Relaxed structures from a DFT study of Li on W's site in WSe2 (P63/mmc)

They can include metastable forms and reference structures, such as a clean host or a free molecule. Learned potentials proposed many of the starting structures, and made any amorphous part.

A periodic cell (LiSe36W17, charge -5), relaxed in HSE06:
54
Lattice="9.9001 0 0 4.95 8.5737 0 0 0 13.1509" pbc="T T T"
Se 1.677 0.927 1.647
Se 4.961 0.934 1.565
Se 8.217 0.934 1.633
Se 6.611 3.807 1.639
Se 9.896 3.875 1.629
Se 4.956 6.673 1.648
Se 8.265 6.687 1.608
Se 11.546 6.698 1.578
Se 3.265 3.789 1.659
W 3.384 1.831 3.276
W 6.508 1.875 3.269
Li 9.904 1.922 3.278
W 4.944 4.754 3.275
W 8.252 4.832 3.269
W 11.528 4.865 3.273
W 6.65 7.58 3.281
W 9.913 7.634 3.275
W 13.144 7.552 3.282
Se 1.69 0.92 4.917
Se 8.223 0.93 4.913
Se 3.264 3.789 4.89
Se 6.618 3.807 4.897
Se 9.894 3.855 4.906
Se 4.954 6.665 4.917
Se 8.269 6.681 4.943
Se 4.968 0.934 4.983
Se 11.541 6.69 4.976
Se 3.297 1.904 8.182
Se 6.606 1.895 8.177
Se 9.905 1.91 8.195
Se 4.954 4.765 8.183
Se 8.242 4.761 8.182
Se 11.55 4.76 8.182
Se 6.594 7.611 8.179
Se 9.904 7.623 8.195
Se 13.197 7.629 8.174
W 1.667 0.939 9.844
W 4.955 0.97 9.847
W 8.249 0.953 9.847
W 3.305 3.814 9.847
W 6.603 3.797 9.846
W 9.899 3.834 9.85
W 4.945 6.676 9.847
W 8.241 6.665 9.848
W 11.566 6.663 9.846
Se 3.297 1.904 11.512
Se 6.607 1.896 11.521
Se 9.907 1.907 11.498
Se 4.956 4.763 11.51
Se 8.237 4.761 11.512
Se 11.552 4.761 11.511
Se 6.596 7.616 11.514
Se 9.905 7.623 11.499
Se 13.196 7.628 11.514

A periodic cell (LiSe36W17, charge -3), relaxed in HSE06:
54
Lattice="9.9001 0 0 4.95 8.5737 0 0 0 13.1509" pbc="T T T"
Se 1.699 0.908 1.646
Se 4.935 0.949 1.625
Se 3.3 3.82 1.64
Se 6.625 3.814 1.648
Se 8.287 6.675 1.581
Se 11.529 6.656 1.598
Se 8.197 0.92 1.657
Se 9.888 3.86 1.652
Se 4.96 6.718 1.666
W 3.33 1.913 3.281
W 6.538 1.895 3.284
Li 9.907 1.914 3.298
W 4.959 4.778 3.284
W 11.559 4.809 3.283
W 8.256 4.858 3.282
W 6.716 7.578 3.282
W 9.891 7.592 3.282
W 13.115 7.572 3.284
Se 1.699 0.906 4.916
Se 4.934 0.946 4.939
Se 8.193 0.914 4.917
Se 3.298 3.82 4.925
Se 6.625 3.814 4.915
Se 9.889 3.861 4.919
Se 4.962 6.718 4.902
Se 8.286 6.676 4.983
Se 11.529 6.654 4.966
Se 3.297 1.905 8.199
Se 6.602 1.901 8.198
Se 9.9 1.905 8.204
Se 4.95 4.765 8.207
Se 8.253 4.761 8.199
Se 11.546 4.76 8.196
Se 6.599 7.623 8.2
Se 9.9 7.625 8.21
Se 13.197 7.625 8.198
W 1.658 0.954 9.86
W 4.952 0.967 9.862
W 8.249 0.953 9.86
W 3.297 3.811 9.86
W 6.608 3.81 9.86
W 9.904 3.819 9.86
W 4.953 6.678 9.86
W 8.248 6.668 9.86
W 11.562 6.665 9.86
Se 3.295 1.903 11.525
Se 6.603 1.9 11.524
Se 9.9 1.905 11.516
Se 4.951 4.762 11.513
Se 8.25 4.76 11.521
Se 11.548 4.76 11.522
Se 6.601 7.624 11.522
Se 9.903 7.62 11.512
Se 13.198 7.625 11.523

A periodic cell (LiSe36W17, charge -1, net moment 2 μB), relaxed in HSE06:
54
Lattice="9.9001 0 0 4.95 8.5737 0 0 0 13.1509" pbc="T T T"
Se 1.708 0.905 1.63
Se 4.967 0.947 1.627
Se 8.222 0.923 1.637
Se 9.881 3.886 1.645
Se 4.955 6.686 1.65
Se 8.271 6.688 1.598
Se 11.536 6.678 1.614
Se 3.274 3.8 1.658
Se 6.626 3.797 1.663
W 3.323 1.856 3.275
W 6.568 1.87 3.3
Li 9.933 1.931 3.288
W 4.947 4.759 3.284
W 8.267 4.843 3.286
W 11.516 4.822 3.289
W 6.669 7.59 3.284
W 9.901 7.621 3.284
W 13.15 7.6 3.272
Se 1.692 0.9 4.925
Se 4.942 0.943 4.944
Se 8.211 0.934 4.936
Se 3.273 3.796 4.907
Se 6.622 3.807 4.919
Se 9.893 3.895 4.935
Se 4.949 6.693 4.909
Se 8.273 6.685 4.971
Se 11.548 6.691 4.951
Se 3.298 1.904 8.206
Se 6.6 1.903 8.204
Se 9.899 1.904 8.206
Se 4.947 4.762 8.209
Se 8.25 4.762 8.206
Se 11.548 4.762 8.205
Se 6.598 7.621 8.207
Se 9.9 7.622 8.211
Se 13.199 7.622 8.206
W 1.655 0.956 9.86
W 4.954 0.96 9.86
W 8.253 0.956 9.859
W 3.301 3.812 9.86
W 6.605 3.812 9.858
W 9.904 3.815 9.859
W 4.953 6.674 9.86
W 8.251 6.671 9.859
W 11.557 6.67 9.859
Se 3.297 1.903 11.514
Se 6.601 1.903 11.513
Se 9.899 1.905 11.513
Se 4.949 4.761 11.51
Se 8.249 4.761 11.511
Se 11.548 4.761 11.512
Se 6.599 7.621 11.513
Se 9.9 7.62 11.508
Se 13.198 7.622 11.514

A periodic cell (LiSe36W17, charge +1, net moment 2 μB), relaxed in HSE06:
54
Lattice="9.9001 0 0 4.95 8.5737 0 0 0 13.1509" pbc="T T T"
Se 1.709 0.856 1.633
Se 4.965 0.938 1.609
Se 6.615 3.808 1.648
Se 9.859 3.936 1.626
Se 4.95 6.657 1.638
Se 8.28 6.694 1.556
Se 11.541 6.703 1.606
Se 8.29 0.965 1.69
Se 3.235 3.774 1.671
W 3.321 1.813 3.287
W 6.573 1.884 3.284
Li 10.002 2 3.292
W 4.933 4.741 3.284
W 11.48 4.839 3.282
W 8.216 4.897 3.288
W 6.673 7.516 3.279
W 9.898 7.629 3.284
W 13.176 7.588 3.283
Se 1.71 0.861 4.933
Se 8.289 0.961 4.879
Se 3.234 3.777 4.898
Se 6.614 3.807 4.922
Se 9.855 3.943 4.948
Se 4.952 6.657 4.926
Se 4.968 0.937 4.961
Se 8.275 6.702 5.011
Se 11.541 6.701 4.96
Se 3.297 1.901 8.209
Se 6.599 1.901 8.209
Se 9.899 1.903 8.209
Se 4.945 4.759 8.211
Se 8.246 4.761 8.21
Se 11.547 4.76 8.207
Se 6.596 7.618 8.211
Se 9.899 7.621 8.213
Se 13.199 7.621 8.208
W 1.653 0.955 9.86
W 4.953 0.958 9.86
W 8.255 0.956 9.859
W 3.3 3.811 9.86
W 6.603 3.812 9.859
W 9.903 3.814 9.859
W 4.952 6.671 9.86
W 8.251 6.67 9.86
W 11.555 6.67 9.859
Se 3.296 1.902 11.512
Se 6.601 1.903 11.511
Se 9.898 1.905 11.51
Se 4.945 4.759 11.509
Se 8.247 4.761 11.508
Se 11.546 4.762 11.51
Se 6.597 7.618 11.509
Se 9.899 7.619 11.506
Se 13.197 7.621 11.51

A periodic cell (LiSe36W17, charge -2, net moment 1 μB), relaxed in HSE06:
54
Lattice="9.9001 0 0 4.95 8.5737 0 0 0 13.1509" pbc="T T T"
Se 1.694 0.915 1.624
Se 4.965 0.942 1.611
Se 8.235 0.941 1.635
Se 9.886 3.873 1.626
Se 8.268 6.683 1.608
Se 11.542 6.686 1.607
Se 3.27 3.797 1.661
Se 6.616 3.806 1.656
Se 4.954 6.683 1.657
W 3.337 1.85 3.281
W 6.558 1.874 3.288
Li 9.935 1.935 3.291
W 4.941 4.755 3.284
W 8.262 4.827 3.284
W 11.521 4.827 3.286
W 6.659 7.598 3.285
W 9.906 7.625 3.284
W 13.148 7.6 3.282
Se 1.69 0.912 4.943
Se 8.229 0.944 4.937
Se 3.271 3.795 4.907
Se 6.616 3.809 4.914
Se 9.891 3.876 4.947
Se 4.952 6.685 4.911
Se 4.958 0.941 4.959
Se 8.27 6.681 4.961
Se 11.545 6.691 4.96
Se 3.298 1.903 8.202
Se 6.602 1.901 8.201
Se 9.9 1.905 8.204
Se 4.948 4.763 8.207
Se 8.251 4.761 8.202
Se 11.547 4.761 8.201
Se 6.597 7.622 8.203
Se 9.898 7.621 8.21
Se 13.2 7.625 8.2
W 1.655 0.954 9.859
W 4.954 0.962 9.86
W 8.253 0.956 9.859
W 3.3 3.812 9.859
W 6.605 3.81 9.858
W 9.903 3.817 9.859
W 4.952 6.675 9.861
W 8.248 6.669 9.859
W 11.559 6.67 9.858
Se 3.296 1.902 11.518
Se 6.603 1.902 11.519
Se 9.9 1.904 11.515
Se 4.949 4.761 11.512
Se 8.249 4.76 11.515
Se 11.548 4.762 11.515
Se 6.599 7.623 11.517
Se 9.9 7.619 11.509
Se 13.198 7.625 11.518

A periodic cell (LiSe36W17, net moment 3 μB), relaxed in HSE06:
54
Lattice="9.9001 0 0 4.95 8.5737 0 0 0 13.1509" pbc="T T T"
Se 1.69 0.882 1.633
Se 4.95 0.937 1.603
Se 3.264 3.793 1.647
Se 6.616 3.803 1.639
Se 9.874 3.901 1.628
Se 4.95 6.665 1.633
Se 8.271 6.687 1.586
Se 11.533 6.689 1.591
Se 8.247 0.934 1.669
W 3.318 1.856 3.274
W 6.559 1.885 3.274
Li 9.987 1.981 3.274
W 4.94 4.748 3.274
W 8.256 4.843 3.276
W 11.512 4.825 3.274
W 6.655 7.565 3.273
W 9.903 7.623 3.274
W 13.16 7.568 3.274
Se 1.691 0.882 4.916
Se 4.952 0.936 4.945
Se 8.249 0.933 4.878
Se 3.264 3.792 4.901
Se 6.616 3.802 4.91
Se 9.874 3.902 4.922
Se 4.951 6.665 4.914
Se 8.27 6.688 4.963
Se 11.534 6.687 4.957
Se 3.297 1.902 8.196
Se 6.599 1.902 8.196
Se 9.899 1.903 8.196
Se 4.947 4.759 8.198
Se 8.248 4.76 8.196
Se 11.547 4.76 8.195
Se 6.597 7.618 8.197
Se 9.899 7.62 8.2
Se 13.199 7.62 8.196
W 1.653 0.954 9.848
W 4.953 0.957 9.848
W 8.254 0.955 9.848
W 3.301 3.811 9.848
W 6.604 3.812 9.848
W 9.903 3.813 9.847
W 4.953 6.671 9.848
W 8.251 6.669 9.848
W 11.555 6.669 9.847
Se 3.297 1.902 11.5
Se 6.6 1.902 11.499
Se 9.899 1.903 11.499
Se 4.947 4.759 11.498
Se 8.248 4.76 11.498
Se 11.547 4.76 11.499
Se 6.598 7.618 11.499
Se 9.899 7.619 11.496
Se 13.198 7.619 11.499

A periodic cell (LiSe36W17, charge +1), relaxed in DD-RSH-CAM:
54
Lattice="9.9001 0 0 4.95 8.5737 0 0 0 13.1509" pbc="T T T"
Se 1.75 0.898 1.61
Se 5.025 0.95 1.621
Se 9.848 3.905 1.635
Se 4.981 6.665 1.629
Se 8.277 6.713 1.57
Se 11.528 6.663 1.604
Se 8.296 0.924 1.655
Se 3.253 3.791 1.659
Se 6.626 3.792 1.666
W 13.173 7.614 3.226
W 3.33 1.829 3.253
W 6.59 1.876 3.35
Li 10.01 1.986 3.282
W 4.94 4.749 3.287
W 11.504 4.833 3.314
W 8.238 4.875 3.276
W 6.684 7.551 3.302
W 9.912 7.631 3.287
Se 1.684 0.864 4.931
Se 8.251 0.994 4.923
Se 3.255 3.78 4.909
Se 6.622 3.834 4.946
Se 4.946 6.686 4.911
Se 4.926 0.941 4.965
Se 9.908 3.938 4.965
Se 8.299 6.678 5.005
Se 11.582 6.736 4.957
Se 3.311 1.909 8.211
Se 6.612 1.905 8.206
Se 9.91 1.909 8.21
Se 4.956 4.768 8.212
Se 8.261 4.768 8.21
Se 11.559 4.768 8.208
Se 6.608 7.624 8.211
Se 9.911 7.627 8.214
Se 13.212 7.628 8.211
W 1.666 0.964 9.864
W 4.968 0.966 9.863
W 8.266 0.963 9.863
W 3.313 3.819 9.864
W 6.617 3.819 9.858
W 9.917 3.822 9.862
W 4.964 6.681 9.867
W 8.264 6.678 9.863
W 11.57 6.679 9.863
Se 3.308 1.909 11.519
Se 6.613 1.912 11.515
Se 9.909 1.912 11.516
Se 4.958 4.766 11.514
Se 8.257 4.768 11.514
Se 11.559 4.769 11.515
Se 6.61 7.628 11.515
Se 9.911 7.627 11.512
Se 13.207 7.631 11.521

A periodic cell (LiSe36W17, net moment 1 μB), relaxed in DD-RSH-CAM:
54
Lattice="9.9001 0 0 4.95 8.5737 0 0 0 13.1509" pbc="T T T"
Se 8.268 6.704 1.546
Se 1.737 0.867 1.611
Se 5.002 0.94 1.601
Se 6.605 3.792 1.645
Se 9.841 3.93 1.621
Se 4.955 6.647 1.618
Se 11.531 6.685 1.593
Se 8.296 0.941 1.662
Se 3.221 3.771 1.659
W 13.18 7.592 3.244
W 3.328 1.797 3.254
W 6.576 1.882 3.308
Li 10.015 1.99 3.267
W 4.923 4.736 3.274
W 11.473 4.848 3.289
W 8.197 4.889 3.268
W 6.664 7.503 3.281
W 9.897 7.624 3.274
Se 1.7 0.846 4.921
Se 8.275 0.984 4.879
Se 3.223 3.761 4.885
Se 6.603 3.817 4.926
Se 9.877 3.943 4.942
Se 4.935 6.659 4.912
Se 11.561 6.722 4.949
Se 4.943 0.933 4.955
Se 8.282 6.679 5.003
Se 3.296 1.901 8.193
Se 6.599 1.9 8.191
Se 9.898 1.903 8.193
Se 4.942 4.758 8.195
Se 8.247 4.759 8.194
Se 11.546 4.76 8.191
Se 6.595 7.617 8.195
Se 9.899 7.62 8.198
Se 13.198 7.62 8.194
W 1.653 0.955 9.849
W 4.954 0.959 9.848
W 8.255 0.956 9.848
W 3.3 3.81 9.849
W 6.602 3.811 9.846
W 9.903 3.814 9.848
W 4.951 6.67 9.85
W 8.251 6.67 9.848
W 11.557 6.669 9.848
Se 3.296 1.9 11.506
Se 6.599 1.902 11.502
Se 9.898 1.903 11.504
Se 4.944 4.756 11.501
Se 8.245 4.759 11.501
Se 11.546 4.76 11.503
Se 6.596 7.618 11.502
Se 9.899 7.619 11.498
Se 13.197 7.62 11.505

A periodic cell (LiSe36W17, charge -1), relaxed in DD-RSH-CAM:
54
Lattice="9.9001 0 0 4.95 8.5737 0 0 0 13.1509" pbc="T T T"
Se 1.729 0.863 1.619
Se 4.978 0.942 1.605
Se 8.265 0.959 1.641
Se 6.594 3.807 1.634
Se 9.866 3.931 1.619
Se 4.945 6.657 1.63
Se 8.277 6.684 1.56
Se 11.553 6.704 1.603
Se 3.215 3.762 1.675
W 3.335 1.79 3.279
W 6.579 1.893 3.273
Li 9.995 1.964 3.27
W 4.918 4.74 3.276
W 8.183 4.872 3.278
W 11.468 4.853 3.277
W 6.657 7.503 3.273
W 9.904 7.625 3.275
W 13.187 7.601 3.272
Se 1.732 0.861 4.936
Se 4.984 0.94 4.948
Se 8.279 0.962 4.89
Se 3.216 3.764 4.88
Se 6.595 3.806 4.918
Se 9.866 3.936 4.939
Se 4.945 6.659 4.918
Se 11.556 6.705 4.946
Se 8.275 6.687 4.992
Se 3.297 1.901 8.191
Se 6.6 1.901 8.192
Se 9.899 1.903 8.193
Se 4.944 4.759 8.197
Se 8.248 4.76 8.192
Se 11.546 4.76 8.19
Se 6.597 7.62 8.194
Se 9.9 7.622 8.199
Se 13.198 7.623 8.191
W 1.654 0.953 9.847
W 4.953 0.96 9.847
W 8.253 0.955 9.847
W 3.298 3.809 9.847
W 6.603 3.81 9.847
W 9.902 3.815 9.846
W 4.95 6.672 9.847
W 8.249 6.669 9.847
W 11.557 6.668 9.846
Se 3.296 1.9 11.504
Se 6.601 1.901 11.503
Se 9.899 1.904 11.501
Se 4.945 4.758 11.496
Se 8.248 4.759 11.499
Se 11.547 4.76 11.502
Se 6.597 7.619 11.502
Se 9.901 7.618 11.495
Se 13.198 7.621 11.502

A periodic cell (LiSe36W17, charge -2, net moment 1 μB), relaxed in DD-RSH-CAM:
54
Lattice="9.9001 0 0 4.95 8.5737 0 0 0 13.1509" pbc="T T T"
Se 1.718 0.894 1.625
Se 4.963 0.945 1.613
Se 6.611 3.812 1.644
Se 9.882 3.885 1.636
Se 8.279 6.677 1.586
Se 11.539 6.686 1.604
Se 8.232 0.941 1.651
Se 3.262 3.794 1.661
Se 4.95 6.697 1.657
W 3.342 1.847 3.283
W 6.556 1.891 3.284
Li 9.953 1.932 3.293
W 4.944 4.761 3.284
W 8.235 4.843 3.286
W 11.511 4.835 3.284
W 6.687 7.566 3.283
W 9.899 7.615 3.284
W 13.137 7.601 3.285
Se 1.718 0.894 4.94
Se 8.228 0.938 4.923
Se 3.262 3.795 4.906
Se 6.61 3.812 4.925
Se 9.882 3.888 4.937
Se 4.95 6.697 4.911
Se 4.964 0.943 4.955
Se 8.279 6.679 4.982
Se 11.539 6.684 4.964
Se 3.297 1.903 8.199
Se 6.6 1.903 8.199
Se 9.899 1.904 8.2
Se 4.947 4.763 8.204
Se 8.249 4.761 8.2
Se 11.546 4.761 8.198
Se 6.597 7.621 8.201
Se 9.899 7.622 8.206
Se 13.198 7.624 8.198
W 1.655 0.955 9.859
W 4.953 0.962 9.86
W 8.252 0.956 9.859
W 3.3 3.811 9.859
W 6.604 3.812 9.859
W 9.903 3.816 9.859
W 4.952 6.675 9.86
W 8.249 6.67 9.859
W 11.558 6.669 9.859
Se 3.296 1.903 11.521
Se 6.601 1.902 11.521
Se 9.899 1.904 11.519
Se 4.947 4.761 11.515
Se 8.249 4.76 11.518
Se 11.547 4.761 11.519
Se 6.598 7.621 11.52
Se 9.9 7.619 11.512
Se 13.197 7.623 11.52

A periodic cell (LiSe36W17, charge -3, net moment 2 μB), relaxed in DD-RSH-CAM:
54
Lattice="9.9001 0 0 4.95 8.5737 0 0 0 13.1509" pbc="T T T"
Se 1.701 0.911 1.637
Se 4.97 0.937 1.578
Se 9.892 3.89 1.632
Se 8.274 6.687 1.604
Se 11.545 6.706 1.586
Se 8.24 0.95 1.66
Se 3.246 3.78 1.681
Se 6.611 3.809 1.652
Se 4.952 6.676 1.653
W 3.378 1.812 3.286
W 6.532 1.875 3.281
Li 9.949 1.947 3.29
W 4.937 4.753 3.284
W 8.238 4.842 3.284
W 11.507 4.876 3.282
W 6.655 7.568 3.284
W 9.916 7.637 3.284
W 13.15 7.576 3.288
Se 1.706 0.911 4.931
Se 8.24 0.943 4.913
Se 3.244 3.782 4.887
Se 6.612 3.807 4.912
Se 9.89 3.887 4.937
Se 4.953 6.674 4.92
Se 4.975 0.935 4.989
Se 8.274 6.686 4.963
Se 11.543 6.7 4.982
Se 3.297 1.903 8.198
Se 6.602 1.9 8.198
Se 9.9 1.906 8.202
Se 4.948 4.763 8.205
Se 8.25 4.761 8.199
Se 11.545 4.76 8.197
Se 6.597 7.621 8.2
Se 9.898 7.623 8.208
Se 13.198 7.627 8.195
W 1.656 0.952 9.858
W 4.953 0.963 9.861
W 8.251 0.955 9.859
W 3.299 3.81 9.859
W 6.605 3.808 9.859
W 9.902 3.818 9.861
W 4.95 6.675 9.86
W 8.246 6.668 9.86
W 11.56 6.668 9.858
Se 3.295 1.901 11.523
Se 6.604 1.899 11.524
Se 9.9 1.904 11.517
Se 4.949 4.761 11.514
Se 8.248 4.76 11.519
Se 11.548 4.761 11.52
Se 6.598 7.623 11.521
Se 9.901 7.618 11.511
Se 13.198 7.625 11.521

A periodic cell (LiSe36W17, charge -4, net moment 1 μB), relaxed in DD-RSH-CAM:
54
Lattice="9.9001 0 0 4.95 8.5737 0 0 0 13.1509" pbc="T T T"
Se 4.965 0.938 1.601
Se 6.616 3.816 1.641
Se 9.905 3.86 1.631
Se 8.291 6.67 1.601
Se 11.545 6.671 1.587
Se 1.701 0.926 1.659
Se 8.229 0.934 1.653
Se 3.291 3.804 1.657
Se 4.97 6.71 1.674
W 3.379 1.874 3.293
W 6.539 1.895 3.281
Li 9.928 1.948 3.285
W 4.957 4.769 3.288
W 8.246 4.824 3.282
W 11.552 4.837 3.286
W 6.715 7.585 3.295
W 9.917 7.601 3.287
W 13.116 7.574 3.29
Se 1.722 0.915 4.943
Se 8.24 0.933 4.909
Se 3.291 3.807 4.921
Se 6.622 3.813 4.922
Se 9.904 3.844 4.928
Se 4.967 6.704 4.913
Se 4.976 0.935 4.974
Se 8.296 6.66 4.975
Se 11.544 6.665 4.988
Se 3.297 1.904 8.191
Se 6.603 1.9 8.191
Se 9.9 1.907 8.197
Se 4.949 4.766 8.196
Se 8.249 4.761 8.191
Se 11.547 4.76 8.19
Se 6.597 7.619 8.191
Se 9.901 7.624 8.203
Se 13.197 7.627 8.188
W 1.66 0.949 9.856
W 4.953 0.968 9.86
W 8.251 0.954 9.857
W 3.298 3.812 9.858
W 6.606 3.808 9.857
W 9.902 3.823 9.86
W 4.951 6.678 9.858
W 8.245 6.667 9.857
W 11.563 6.664 9.858
Se 3.294 1.903 11.526
Se 6.605 1.9 11.528
Se 9.902 1.904 11.517
Se 4.951 4.762 11.518
Se 8.245 4.761 11.524
Se 11.548 4.76 11.525
Se 6.599 7.622 11.524
Se 9.902 7.62 11.513
Se 13.198 7.626 11.525

A periodic cell (LiSe36W17, charge -5), relaxed in DD-RSH-CAM:
54
Lattice="9.9001 0 0 4.95 8.5737 0 0 0 13.1509" pbc="T T T"
Se 1.679 0.924 1.643
Se 4.961 0.931 1.56
Se 8.217 0.934 1.633
Se 6.613 3.807 1.639
Se 9.895 3.882 1.625
Se 8.267 6.689 1.601
Se 11.544 6.701 1.573
Se 3.26 3.786 1.661
Se 4.957 6.674 1.651
W 3.387 1.826 3.277
W 6.507 1.872 3.27
Li 9.907 1.925 3.276
W 4.943 4.752 3.275
W 8.255 4.842 3.269
W 11.525 4.872 3.274
W 6.657 7.577 3.284
W 9.912 7.633 3.276
W 13.141 7.551 3.283
Se 1.689 0.92 4.919
Se 8.228 0.932 4.913
Se 3.26 3.787 4.889
Se 6.62 3.806 4.896
Se 9.893 3.855 4.912
Se 4.955 6.664 4.919
Se 4.97 0.931 4.99
Se 8.271 6.682 4.952
Se 11.539 6.692 4.983
Se 3.297 1.903 8.176
Se 6.607 1.894 8.173
Se 9.905 1.91 8.195
Se 4.953 4.765 8.18
Se 8.244 4.761 8.177
Se 11.55 4.76 8.176
Se 6.595 7.611 8.176
Se 9.904 7.623 8.192
Se 13.196 7.628 8.169
W 1.669 0.938 9.843
W 4.953 0.972 9.846
W 8.245 0.95 9.846
W 3.302 3.811 9.846
W 6.603 3.797 9.845
W 9.899 3.837 9.85
W 4.944 6.677 9.847
W 8.242 6.664 9.847
W 11.566 6.66 9.846
Se 3.296 1.903 11.517
Se 6.607 1.895 11.525
Se 9.906 1.906 11.497
Se 4.955 4.763 11.511
Se 8.238 4.762 11.514
Se 11.552 4.761 11.515
Se 6.598 7.617 11.517
Se 9.905 7.623 11.501
Se 13.195 7.63 11.517

A periodic cell (LiSe36W17, charge -3), relaxed in DD-RSH-CAM:
54
Lattice="9.9001 0 0 4.95 8.5737 0 0 0 13.1509" pbc="T T T"
Se 1.699 0.908 1.645
Se 4.935 0.949 1.625
Se 3.3 3.82 1.64
Se 6.625 3.815 1.648
Se 8.287 6.675 1.581
Se 11.529 6.657 1.598
Se 8.197 0.921 1.656
Se 9.888 3.86 1.652
Se 4.96 6.718 1.665
W 3.33 1.913 3.281
W 6.539 1.895 3.284
Li 9.907 1.914 3.298
W 4.959 4.778 3.284
W 11.559 4.809 3.283
W 8.256 4.858 3.282
W 6.716 7.578 3.282
W 9.891 7.593 3.282
W 13.115 7.572 3.284
Se 1.699 0.906 4.916
Se 4.934 0.946 4.939
Se 8.193 0.915 4.917
Se 3.298 3.82 4.925
Se 6.626 3.814 4.916
Se 9.889 3.862 4.919
Se 4.962 6.718 4.903
Se 8.286 6.676 4.983
Se 11.529 6.654 4.967
Se 3.297 1.905 8.198
Se 6.602 1.901 8.198
Se 9.9 1.905 8.203
Se 4.949 4.765 8.207
Se 8.252 4.761 8.198
Se 11.546 4.76 8.195
Se 6.599 7.623 8.2
Se 9.9 7.625 8.21
Se 13.197 7.624 8.197
W 1.658 0.954 9.86
W 4.952 0.967 9.862
W 8.249 0.953 9.86
W 3.297 3.811 9.86
W 6.608 3.809 9.86
W 9.904 3.819 9.86
W 4.953 6.678 9.86
W 8.247 6.668 9.86
W 11.561 6.665 9.86
Se 3.295 1.902 11.525
Se 6.603 1.9 11.524
Se 9.9 1.904 11.516
Se 4.95 4.762 11.513
Se 8.25 4.76 11.521
Se 11.548 4.76 11.523
Se 6.601 7.624 11.523
Se 9.902 7.62 11.512
Se 13.198 7.625 11.523

A periodic cell (LiSe36W17, charge -1, net moment 2 μB), relaxed in DD-RSH-CAM:
54
Lattice="9.9001 0 0 4.95 8.5737 0 0 0 13.1509" pbc="T T T"
Se 1.706 0.905 1.625
Se 4.968 0.948 1.625
Se 8.225 0.924 1.631
Se 9.88 3.884 1.64
Se 4.956 6.685 1.644
Se 8.27 6.687 1.595
Se 11.537 6.677 1.612
Se 3.275 3.802 1.652
Se 6.625 3.798 1.657
W 3.319 1.859 3.274
W 6.572 1.875 3.301
Li 9.933 1.931 3.288
W 4.947 4.759 3.284
W 8.265 4.84 3.286
W 11.517 4.817 3.29
W 6.666 7.59 3.284
W 9.901 7.621 3.284
W 13.154 7.601 3.271
Se 1.69 0.9 4.931
Se 4.942 0.945 4.946
Se 8.214 0.936 4.941
Se 3.275 3.797 4.913
Se 6.621 3.808 4.926
Se 9.892 3.893 4.941
Se 4.949 6.692 4.914
Se 8.273 6.684 4.973
Se 11.549 6.691 4.953
Se 3.297 1.904 8.202
Se 6.6 1.902 8.2
Se 9.899 1.904 8.202
Se 4.947 4.762 8.205
Se 8.25 4.762 8.202
Se 11.547 4.761 8.201
Se 6.597 7.621 8.203
Se 9.899 7.621 8.207
Se 13.199 7.622 8.202
W 1.655 0.956 9.86
W 4.954 0.961 9.86
W 8.253 0.956 9.859
W 3.301 3.812 9.86
W 6.605 3.812 9.858
W 9.904 3.816 9.859
W 4.953 6.674 9.86
W 8.251 6.671 9.859
W 11.558 6.67 9.859
Se 3.297 1.903 11.519
Se 6.6 1.903 11.517
Se 9.898 1.904 11.517
Se 4.949 4.76 11.514
Se 8.249 4.761 11.515
Se 11.548 4.761 11.516
Se 6.599 7.621 11.517
Se 9.9 7.62 11.512
Se 13.198 7.622 11.518

A periodic cell (LiSe36W17, charge +1, net moment 2 μB), relaxed in DD-RSH-CAM:
54
Lattice="9.9001 0 0 4.95 8.5737 0 0 0 13.1509" pbc="T T T"
Se 1.708 0.855 1.628
Se 4.965 0.94 1.607
Se 6.612 3.81 1.641
Se 9.858 3.934 1.621
Se 4.95 6.656 1.632
Se 8.28 6.693 1.552
Se 11.542 6.702 1.604
Se 8.293 0.967 1.684
Se 3.237 3.775 1.664
W 3.318 1.818 3.287
W 6.576 1.889 3.285
Li 10.003 2 3.292
W 4.933 4.741 3.284
W 11.482 4.833 3.282
W 8.212 4.893 3.288
W 6.671 7.515 3.278
W 9.898 7.628 3.284
W 13.18 7.589 3.283
Se 1.709 0.86 4.937
Se 8.292 0.963 4.885
Se 3.236 3.778 4.905
Se 6.611 3.809 4.93
Se 4.952 6.657 4.932
Se 4.969 0.939 4.962
Se 9.854 3.941 4.953
Se 8.275 6.701 5.015
Se 11.542 6.7 4.962
Se 3.297 1.901 8.205
Se 6.599 1.901 8.205
Se 9.899 1.903 8.204
Se 4.945 4.758 8.207
Se 8.246 4.76 8.206
Se 11.546 4.76 8.203
Se 6.596 7.617 8.207
Se 9.898 7.62 8.21
Se 13.199 7.62 8.204
W 1.653 0.955 9.86
W 4.953 0.959 9.86
W 8.255 0.956 9.859
W 3.3 3.811 9.86
W 6.603 3.812 9.859
W 9.903 3.814 9.858
W 4.952 6.672 9.861
W 8.251 6.67 9.86
W 11.555 6.67 9.859
Se 3.295 1.902 11.516
Se 6.6 1.903 11.515
Se 9.898 1.905 11.514
Se 4.944 4.759 11.512
Se 8.246 4.761 11.512
Se 11.546 4.762 11.514
Se 6.596 7.618 11.514
Se 9.899 7.619 11.509
Se 13.196 7.621 11.514
